Crystal record: TiPtAl2 (P21/m)

TiPtAl2 was derived from TiPtCu2 (P21/m) by replacing Cu by Co, then replacing Co by Al.

Method
Structure relaxed by r2SCAN in our DFT code. Also run on that structure: the hybrid HSE06 (our DFT code). Relaxed separately: PBEsol (our DFT code) and the machine-learned potential PET-OMat-S.

Computing times, on virtual CPUs of a shared AMD EPYC server
Method | k-points | One run
r2SCAN (our DFT code) | 9×10×8 | 80 s on 1 CPU
r2SCAN (VASP) | 9×10×8 | not given
PBEsol (our DFT code) | 9×10×8 | 69 s on 1 CPU
r2SCAN+rVV10 (our DFT code) | 9×10×8 | 55 s on 1 CPU
HSE06 (our DFT code) | 7×8×7 | 63 s on 6 CPUs
HSE12s (our DFT code) | 7×8×7 | 54 s on 6 CPUs
PET-OMat-S | n/a | under 1 s on 1 CPU
One run is the wall time to compute the 8-atom cell from scratch, at fixed geometry with those k-points, plus any analysis of its bands, orbitals and charges, which differs between methods.

HSE06 tends to make a metal's bands too wide and its moments too large, so a GGA is often nearer to measurement. The density of states is a broadened average over interpolated bands, and can be 20% or more from the value at the Fermi level itself.

Structure
Monoclinic, P21/m (No. 11), with a = 5.011 Å, b = 4.461 Å, c = 5.433 Å, β = 90.6°
Ti 2e (0.149, 1/4, 0.748)
Al 2e (0.200, 1/4, 0.240), 2e (0.661, 1/4, 0.509)
Pt 2e (0.685, 1/4, 0.015)

Properties
Formation energy (eV/atom): r2SCAN gives −0.736, PBEsol gives −0.690, PET-OMat-S gives −0.689
Volume per atom (Å³): r2SCAN gives 15.18, PBEsol gives 15.00, PET-OMat-S gives 15.42
Bulk modulus (GPa): PET-OMat-S gives 138
Density of states at E_F (states/eV per atom): r2SCAN gives 0.48, HSE06 gives 0.34, PBEsol gives 0.55
Highest phonon at Γ (cm⁻¹): PBEsol gives 376, PET-OMat-S gives 370

It has no band gap in r2SCAN. It has none in HSE06 or HSE12s either.

Stability
At 0 K, PBEsol finds no imaginary vibration at the zone centre.